Relaxed structures: SrCaF4

In SrCaF4, every Sr atom was replaced by Ba or Pb. Each began in the structure of SrCaF4, and the atoms and the lattice relaxed within its symmetry.

SrCaF4 (R-3m), relaxed in PBEsol (Quantum ESPRESSO):
{"group": "R-3m", "cell": {"a": 3.961, "c": 19.317}, "sites": [["Ca", "3a", 0, 0, 0], ["F", "6c", 0, 0, 0.1207], ["F", "6c", 0, 0, 0.371], ["Sr", "3b", 0, 0, 0.5]]}

BaCaF4 (R-3m), relaxed in PBEsol (Quantum ESPRESSO):
{"group": "R-3m", "cell": {"a": 4.13, "c": 19.959}, "sites": [["Ba", "3b", 0, 0, 0.5], ["Ca", "3a", 0, 0, 0], ["F", "6c", 0, 0, 0.1152], ["F", "6c", 0, 0, 0.3666]]}

BaCaF4 (R-3m), held on the lattice of SrCaF4, relaxed in PBEsol (Quantum ESPRESSO):
{"group": "R-3m", "cell": {"a": 3.961, "c": 19.317}, "sites": [["Ba", "3b", 0, 0, 0.5], ["Ca", "3a", 0, 0, 0], ["F", "6c", 0, 0, 0.1144], ["F", "6c", 0, 0, 0.366]]}
